Relaxed structures: InGaN2

One point defect at a time was put into InGaN2: N vacancy (site 1 of 6); N vacancy (site 3 of 6). The perfect cell has 36 atoms. Its lattice was held, and the atoms relaxed.

InGaN2 (P3m1), relaxed in PBEsol (VASP):
{"group": "P3m1", "cell": {"a": 3.354, "c": 16.505}, "sites": [["Ga", "1a", 0, 0, 0.5141], ["Ga", "1a", 0, 0, 0.821], ["Ga", "1b", "1/3", "2/3", 0.6676], ["In", "1a", 0, 0, 0.1668], ["In", "1b", "1/3", "2/3", 0.3468], ["In", "1b", "1/3", "2/3", 0.9869], ["N", "1a", 0, 0, 0.2966], ["N", "1a", 0, 0, 0.6319], ["N", "1a", 0, 0, 0.9376], ["N", "1b", "1/3", "2/3", 0.1167], ["N", "1b", "1/3", "2/3", 0.4786], ["N", "1b", "1/3", "2/3", 0.7854]]}

A neutral N vacancy (site 1 of 6) in InGaN2 (P3m1), 36-atom cell, relaxed in PBEsol (VASP):
{"group": "P31m", "cell": {"a": 5.809, "c": 16.505}, "sites": [["Ga", "1a", 0, 0, 0.5151], ["Ga", "1a", 0, 0, 0.8205], ["Ga", "2b", "1/3", "2/3", 0.5127], ["Ga", "2b", "1/3", "2/3", 0.8204], ["Ga", "3c", 0, 0.6662, 0.667], ["In", "1a", 0, 0, 0.1625], ["In", "2b", "1/3", "2/3", 0.1695], ["In", "3c", 0, 0.666, 0.9865], ["In", "3c", 0, 0.6944, 0.3463], ["N", "1a", 0, 0, 0.6325], ["N", "1a", 0, 0, 0.9376], ["N", "2b", "1/3", "2/3", 0.3002], ["N", "2b", "1/3", "2/3", 0.631], ["N", "2b", "1/3", "2/3", 0.9372], ["N", "3c", 0, 0.6636, 0.1177], ["N", "3c", 0, 0.6664, 0.7851], ["N", "3c", 0, 0.6676, 0.4785]]}

A neutral N vacancy (site 3 of 6) in InGaN2 (P3m1), 36-atom cell, relaxed in PBEsol (VASP):
{"group": "P31m", "cell": {"a": 5.809, "c": 16.505}, "sites": [["Ga", "1a", 0, 0, 0.523], ["Ga", "1a", 0, 0, 0.8204], ["Ga", "2b", "1/3", "2/3", 0.5122], ["Ga", "2b", "1/3", "2/3", 0.8204], ["Ga", "3c", 0, 0.6531, 0.666], ["In", "1a", 0, 0, 0.1664], ["In", "2b", "1/3", "2/3", 0.168], ["In", "3c", 0, 0.6665, 0.9872], ["In", "3c", 0, 0.6694, 0.3478], ["N", "1a", 0, 0, 0.2961], ["N", "1a", 0, 0, 0.9363], ["N", "2b", "1/3", "2/3", 0.2985], ["N", "2b", "1/3", "2/3", 0.6304], ["N", "2b", "1/3", "2/3", 0.9358], ["N", "3c", 0, 0.6655, 0.1165], ["N", "3c", 0, 0.6682, 0.7829], ["N", "3c", 0, 0.6689, 0.4812]]}
